Trigonal InAl2B2N5 from first principles

The starting structure is that of BN (F-43m), with 2/5 of the B replaced by Al and 1/5 of the B replaced by In in one ordered arrangement.

Method
The DFT code relaxed the cell in PBEsol, with the DFT code's soft PAW datasets, plane waves to 420 eV, Gaussian smearing of 0.02 eV. That geometry also served for the hybrid r2SCANh. A copy was also relaxed with the machine-learned potential PET-OMat-S.

Computing times, on virtual CPUs of a shared Intel Xeon (Granite Rapids) server
Method | k-points | One run
PBEsol | 9×9×9 | 55 s on 1 CPU
r2SCAN | 9×9×9 | 66 s on 1 CPU
r2SCANh | 5×5×5 | 5.1 min on 1 CPU
PET-OMat-S | n/a | under 1 s on 1 CPU
One run is the wall time to compute the 10-atom cell from scratch, at fixed geometry with those k-points, plus any analysis of its bands, orbitals and charges, which differs between methods.

A machine-learned potential finds that this structure, once disturbed, distorts and gains at least 173 meV per atom.

Structure
{"space_group": "R3m (No. 160, hexagonal axes)", "abc_angstrom": [2.973, 2.973, 37.285], "angles": [90, 90, 120], "sites": [["B", "3a", 0, 0, 0.8005], ["B", "3a", 0, 0, 0.5911], ["N", "3a", 0, 0, 0.3591], ["N", "3a", 0, 0, 0.7603], ["N", "3a", 0, 0, 0.1483], ["N", "3a", 0, 0, 0.5507], ["N", "3a", 0, 0, 0.9381], ["Al", "3a", 0, 0, 0.4079], ["Al", "3a", 0, 0, 0.1984], ["In", "3a", 0, 0, 0.9957]]}

Properties
Property | PBEsol | r2SCANh | PET-OMat-S
Band gap (eV) | 0.97 | 2.01 | n/a
Formation energy (eV/atom) | −0.628 | n/a | −0.587
Volume per atom (Å³) | 9.51 | n/a | 9.73
Harmonic-mean electron mass (m_e) | 0.467 | n/a | n/a

In PBEsol the gap is direct; the valence edge is mainly N p; the conduction edge is mainly N p, N s and In s.

Stability
At 0 K, PBEsol finds no imaginary vibration at the zone centre, though PET-OMat-S finds almost no stiffness against one strain.